Crystal record: CaNb2V2O11 (R-3m)

The starting structure is that of BaNb2V2O11 (R-3m), with Ba replaced by Ca.

VASP relaxed the atoms and the lattice in PBE+U, with PBE PAW potentials (O, Ca_pv, V_pv, Nb_pv), a 520 eV cutoff, Gaussian smearing of 0.05 eV, U = 3.25 eV on V d and 5×5×5 k-points along the computed cell's own vectors. r2SCAN was run once at that geometry, with no U, from the same starting spins. The spins are collinear and spin–orbit coupling is left out, so no moment has an orbital part. An atom's moment is the part within a sphere round it, so the atoms' moments needn't add up to the cell's.

Computing times, on virtual CPUs of a shared server
Method | k-points | Work | Runs | Total CPU time
PBE+U (VASP) | 5×5×5 | 1 cell of 16 atoms, relaxed | 3 | 31 min
r2SCAN (VASP) | 5×5×5 | 1 cell of 16 atoms, fixed geometry | 1 | 38 min
A total includes any relaxation, mostly from another method's geometry, and further runs for band edges, spin states, other properties or references, whose cells and meshes can differ.

A machine-learned potential finds that the relaxed structure, once disturbed, distorts and gains about 14 meV per atom or more. The PBE+U formation energy is against the pure elements, each relaxed by the same method but with no U on V. It includes the fitted corrections of Wang et al. (2021) that the Materials Project uses: −0.687 eV for each O and −1.700 eV for each V. In a test on known compounds, such values lay typically 0.05 eV per atom from measured enthalpies, and over 0.18 in one case of ten. It doesn't show whether the crystal is stable against other compounds.

The crystal is trigonal, R-3m (No. 166, hexagonal axes), with a = 5.653 Å, c = 26.056 Å. These and the sites are of the conventional cell, and the computed one has 16 atoms.

Element | Site | Position | Spin moment in PBE+U (μB) | Spin moment in r2SCAN (μB)
O | 9d | 0, 1/2, 1/2 | 0.00 | 0.00
O | 18h | 0.1589, 0.3177, 0.0738 | 0.00 | 0.00
O | 6c | 0, 0, 0.3246 | 0.00 | 0.00
Ca | 3a | 0, 0, 0 | 0.00 | 0.00
V | 6c | 0, 0, 0.3879 | 0.00 | 0.00
Nb | 6c | 0, 0, 0.1272 | 0.00 | 0.00

Net spin moment of the 16-atom cell: PBE+U gives 0.00 μB, r2SCAN gives 0.01 μB
Formation energy: PBE+U gives −2.831 eV/atom
Volume: PBE+U gives 15.02 Å³ per atom

In PBE+U the state given has no atom with a moment of 0.1 μB or more, and a gap at the computed k-points. Its spins started with sizes of 3 μB on V and 0.6 μB on Nb. The crystal was first relaxed from a start with parallel spins, and one other pattern of signs was then tried at that geometry. That ended with much the same moments as the first. An order that wasn't tried may lie lower. The relaxation kept the symmetry of the atoms and their starting spins. Any distortions of under 0.02 Å were then averaged out.